Relaxed structures: Nb2WMo

In Nb2WMo, every W atom was replaced by Ti or V. Each began in the structure of Nb2WMo, and the atoms and the lattice relaxed within its symmetry.

Nb2WMo (F-43m), relaxed in LDA (ABINIT):
{"group": "F-43m", "cell": {"a": 6.353}, "sites": [["Mo", "4d", 0.25, 0.25, 0.75], ["Nb", "4a", 0, 0, 0], ["Nb", "4c", 0.25, 0.25, 0.25], ["W", "4b", 0, 0, 0.5]]}

Nb2WMo (F-43m), relaxed in SCAN (VASP):
{"group": "F-43m", "cell": {"a": 6.43}, "sites": [["Mo", "4d", 0.25, 0.25, 0.75], ["Nb", "4a", 0, 0, 0], ["Nb", "4c", 0.25, 0.25, 0.25], ["W", "4b", 0, 0, 0.5]]}

Nb2WMo (F-43m), relaxed in MS-PBEl (VASP):
{"group": "F-43m", "cell": {"a": 6.423}, "sites": [["Mo", "4d", 0.25, 0.25, 0.75], ["Nb", "4a", 0, 0, 0], ["Nb", "4c", 0.25, 0.25, 0.25], ["W", "4b", 0, 0, 0.5]]}

Nb2TiMo (F-43m), relaxed in LDA (ABINIT):
{"group": "F-43m", "cell": {"a": 6.357}, "sites": [["Mo", "4d", 0.25, 0.25, 0.75], ["Nb", "4a", 0, 0, 0], ["Nb", "4c", 0.25, 0.25, 0.25], ["Ti", "4b", 0, 0, 0.5]]}

Nb2TiMo (F-43m), relaxed in SCAN (VASP):
{"group": "F-43m", "cell": {"a": 6.467}, "sites": [["Mo", "4d", 0.25, 0.25, 0.75], ["Nb", "4a", 0, 0, 0], ["Nb", "4c", 0.25, 0.25, 0.25], ["Ti", "4b", 0, 0, 0.5]]}

Nb2TiMo (F-43m), relaxed in MS-PBEl (VASP):
{"group": "F-43m", "cell": {"a": 6.46}, "sites": [["Mo", "4d", 0.25, 0.25, 0.75], ["Nb", "4a", 0, 0, 0], ["Nb", "4c", 0.25, 0.25, 0.25], ["Ti", "4b", 0, 0, 0.5]]}

Nb2VMo (F-43m), relaxed in LDA (ABINIT):
{"group": "F-43m", "cell": {"a": 6.267}, "sites": [["Mo", "4d", 0.25, 0.25, 0.75], ["Nb", "4a", 0, 0, 0], ["Nb", "4c", 0.25, 0.25, 0.25], ["V", "4b", 0, 0, 0.5]]}

Nb2VMo (F-43m), relaxed in SCAN (VASP):
{"group": "F-43m", "cell": {"a": 6.373}, "sites": [["Mo", "4d", 0.25, 0.25, 0.75], ["Nb", "4a", 0, 0, 0], ["Nb", "4c", 0.25, 0.25, 0.25], ["V", "4b", 0, 0, 0.5]]}

Nb2VMo (F-43m), relaxed in MS-PBEl (VASP):
{"group": "F-43m", "cell": {"a": 6.356}, "sites": [["Mo", "4d", 0.25, 0.25, 0.75], ["Nb", "4a", 0, 0, 0], ["Nb", "4c", 0.25, 0.25, 0.25], ["V", "4b", 0, 0, 0.5]]}

Nb2TiMo (F-43m), held on the lattice of Nb2WMo, relaxed in r2SCAN (VASP):
{"group": "F-43m", "cell": {"a": 6.442}, "sites": [["Mo", "4d", 0.25, 0.25, 0.75], ["Nb", "4a", 0, 0, 0], ["Nb", "4c", 0.25, 0.25, 0.25], ["Ti", "4b", 0, 0, 0.5]]}

Nb2TiMo (F-43m), held on the lattice of Nb2WMo, relaxed in PBEsol (Quantum ESPRESSO):
{"group": "F-43m", "cell": {"a": 6.389}, "sites": [["Mo", "4d", 0.25, 0.25, 0.75], ["Nb", "4a", 0, 0, 0], ["Nb", "4c", 0.25, 0.25, 0.25], ["Ti", "4b", 0, 0, 0.5]]}

Nb2TiMo (F-43m), held on the lattice of Nb2WMo, relaxed in LDA (ABINIT):
{"group": "F-43m", "cell": {"a": 6.353}, "sites": [["Mo", "4d", 0.25, 0.25, 0.75], ["Nb", "4a", 0, 0, 0], ["Nb", "4c", 0.25, 0.25, 0.25], ["Ti", "4b", 0, 0, 0.5]]}

Nb2TiMo (F-43m), held on the lattice of Nb2WMo, relaxed in SCAN (VASP):
{"group": "F-43m", "cell": {"a": 6.43}, "sites": [["Mo", "4d", 0.25, 0.25, 0.75], ["Nb", "4a", 0, 0, 0], ["Nb", "4c", 0.25, 0.25, 0.25], ["Ti", "4b", 0, 0, 0.5]]}

Nb2TiMo (F-43m), held on the lattice of Nb2WMo, relaxed in MS-PBEl (VASP):
{"group": "F-43m", "cell": {"a": 6.423}, "sites": [["Mo", "4d", 0.25, 0.25, 0.75], ["Nb", "4a", 0, 0, 0], ["Nb", "4c", 0.25, 0.25, 0.25], ["Ti", "4b", 0, 0, 0.5]]}
